Ru3CN2 (Amm2)

Ru3CN2 was built from Ta3CN2 (Amm2; itself made from TaN by substitution) by replacing Ta by Ru.

We optimised the atoms and lattice with plane-wave r2SCAN in VASP, keeping the symmetry. We then ran AM05 (VASP) on the result. For comparison we relaxed it with PBEsol (Quantum ESPRESSO) and the machine-learned potential PET-OMat-S.

Computing times, on virtual CPUs of a shared Intel Xeon server
Method | k-points | One run
r2SCAN (VASP) | 14×9×9 | not given
PBEsol (Quantum ESPRESSO) | 14×9×9 | 1.7 min on 4 CPUs
AM05 (VASP) | 14×9×9 | not given
LAK (VASP) | 14×9×9 | not given
PET-OMat-S | n/a | under 1 s on 1 CPU
One run is the wall time to compute the 6-atom cell from scratch, at fixed geometry with those k-points, plus any analysis of its bands, orbitals and charges, which differs between methods.

A machine-learned potential finds that this structure, once disturbed, distorts and gains at least 257 meV per atom. The formation energy's elemental references include diamond-cubic C. The density of states is a broadened average over interpolated bands, and can be 20% or more from the value at the Fermi level itself.

Property | Method and value
Formation energy (eV/atom) | r2SCAN gives 0.621, PBEsol gives 0.601, PET-OMat-S gives 0.657
Volume per atom (Å³) | r2SCAN gives 10.68, PBEsol gives 10.31, PET-OMat-S gives 10.82
Density of states at E_F (states/eV per atom) | r2SCAN gives 0.60, PBEsol gives 0.70, AM05 gives 0.66

It has no band gap in r2SCAN, and the states at the Fermi level are mainly Ru d.

At 0 K, PET-OMat-S finds it unstable, with imaginary vibration at the zone centre (down to 152i cm⁻¹). In r2SCAN it is unstable against its elements.

The crystal is orthorhombic (Amm2). Its primitive cell in extended XYZ format, in Å:
6
Lattice="2.7296 0 0 0 4.8499 2.4203 0 -4.8499 2.4203" pbc="T T T"
C 0 0 3.036
N 0 1.758 0.877
N 0 -1.758 0.877
Ru 0 0 0.089
Ru 1.365 -1.437 2.401
Ru 1.365 1.437 2.401